Magnetic moments of NaSrCo2F7 (Imma)

The starting structure is that of NaCaMg2F7 (Imma), with Mg replaced by Co, and Ca replaced by Sr.

VASP relaxed the atoms and the lattice in PBE+U, with PBE PAW potentials (F, Na_pv, Co, Sr_sv), a 520 eV cutoff, Gaussian smearing of 0.05 eV, U = 3.32 eV on Co d and 4×4×4 k-points along the computed cell's own vectors. r2SCAN was run once at that geometry, with no U, from the same starting spins. The spins are collinear and spin–orbit coupling is left out, so no moment has an orbital part. An atom's moment is the part within a sphere round it, so the atoms' moments needn't add up to the cell's. In a test, such moments on V to Ni lay typically 0.2 to 0.4 μB from measured ordered moments. In a test, a search of spin orders like the one below ended with antiparallel spins for three in four known antiferromagnets, and with parallel ones for seven in eight ferromagnets.

Computing times, on virtual CPUs of a shared Intel Xeon server
Method | k-points | Work | Runs | Total CPU time
PBE+U (VASP) | 4×4×4 | 1 cell of 22 atoms, relaxed | 6 | 29 h
r2SCAN (VASP) | 4×4×4 | 1 cell of 22 atoms, fixed geometry | 1 | 23 h
A total includes any relaxation, mostly from another method's geometry, and further runs for band edges, spin states, other properties or references, whose cells and meshes can differ.

The PBE+U formation energy is against the pure elements, each relaxed by the same method but with no U on Co. It includes the fitted corrections of Wang et al. (2021) that the Materials Project uses: −0.462 eV for each F and −1.638 eV for each Co. In a test on known compounds, such values lay typically 0.05 eV per atom from measured enthalpies, and over 0.18 in one case of ten. It doesn't show whether the crystal is stable against other compounds.

Net spin moment of the 22-atom cell: PBE+U gives 0.00 μB, r2SCAN gives 0.00 μB
Formation energy: PBE+U gives −2.993 eV/atom
Volume: PBE+U gives 13.88 Å³ per atom

In PBE+U the state given has antiparallel spins that cancel, and a gap at the computed k-points. Its spins started with sizes of 4 μB on Co. The crystal was first relaxed from a start with parallel spins, and two other patterns of signs were then tried at that geometry. The lower lay 16 meV per atom of Co below the first state, so it was relaxed in its turn and is the one given. The first had parallel spins, with a net moment of 12.00 μB for this cell. An order that wasn't tried may lie lower. The relaxation kept the symmetry of the atoms and their starting spins. Any distortions of under 0.02 Å were then averaged out.

The crystal is orthorhombic (Imma). Its 22-atom cell in fractional coordinates:
a, b, c = 7.544, 7.544, 7.544 Å; α, β, γ = 120.62°, 118.6°, 90.68°
F 0.8182 0.0682 0.75
F 0.4144 0.6644 0.75
F 0.8252 0.6678 0.7413
F 0.4266 0.0839 0.7587
F 0.8252 0.0839 0.1574
F 0.4266 0.6678 0.3426
F 0.1818 0.9318 0.25
F 0.5856 0.3356 0.25
F 0.1748 0.3322 0.2587
F 0.5734 0.9161 0.2413
F 0.1748 0.9161 0.8426
F 0.5734 0.3322 0.6574
F 0.8827 0.6327 0.25
F 0.1173 0.3673 0.75
Na 0 0.5 0
Na 0 0 0.5
Co 0.5 0 0
Co 0.5 0.5 0.5
Co 0.5 0 0.5
Co 0 0 0
Sr 0 0.5 0.5
Sr 0.5 0.5 0

Spin moments in μB, in the same order of atoms:
PBE+U: 0.00 0.00 −0.05 0.05 0.00 0.00 0.00 0.00 −0.05 0.05 0.00 0.00 0.00 0.00 0.00 0.00 2.79 −2.79 2.79 −2.79 0.00 0.00
r2SCAN: 0.00 0.00 −0.06 0.06 0.00 0.00 0.00 0.00 −0.06 0.06 0.00 0.00 0.00 0.00 0.00 0.00 2.76 −2.76 2.76 −2.76 0.00 0.00